EuZn2CSe (P3m1)

The starting structure is that of EuZn2P2 (P-3m1), with P replaced by equal parts of C and Se in one ordered arrangement.

Method
We optimised the atoms and lattice with plane-wave PBE in VASP, keeping the symmetry. For comparison we relaxed it with the machine-learned potential MACE-MPA-0.

Computing times, on virtual CPUs of a shared server
Method | k-points | One run
PBE (VASP) | 11×11×5 | 2.8 min on 8 CPUs
MACE-MPA-0 | n/a | under 1 s on 1 CPU
One run is the wall time to compute the 5-atom cell from scratch, at fixed geometry with those k-points, plus any analysis of its bands, orbitals and charges, which differs between methods.

The density of states is a broadened average over interpolated bands, and can be 20% or more from the value at the Fermi level itself. The orbitals' densities at the program's own Fermi level add up to more than the PBE density of states. Two such values in three are over 10% too low, and some by half. The formation energy's elemental references include diamond-cubic C. PBE: Without U the 4f levels lie too near the Fermi level. The spins were started parallel, and another order may lie lower.

Structure
data_EuZn2CSe
_symmetry_space_group_name_H-M 'P3m1'
_symmetry_Int_Tables_number 156
_cell_length_a 3.863
_cell_length_b 3.863
_cell_length_c 7.063
_cell_angle_alpha 90
_cell_angle_beta 90
_cell_angle_gamma 120
loop_
_atom_site_label
_atom_site_fract_x
_atom_site_fract_y
_atom_site_fract_z
C1 0.3333 0.6667 0.7217
Zn1 0.3333 0.6667 0.4301
Zn2 0 0 0.6629
Se1 0 0 0.2466
Eu1 0.6667 0.3333 0.9387

Properties
Formation energy (eV/atom): PBE gives −0.277, MACE-MPA-0 gives −0.226
Spin moment per atom (μB): PBE gives 1.40
Volume per atom (Å³): PBE gives 18.26, MACE-MPA-0 gives 17.90
Bulk modulus (GPa): MACE-MPA-0 gives 76
Density of states at E_F (states/eV per atom): PBE gives 0.32

It has no band gap in PBE, and the states at the Fermi level are mainly Eu f.

Stability
At 0 K, MACE-MPA-0 finds no imaginary vibration in a supercell of 40 atoms.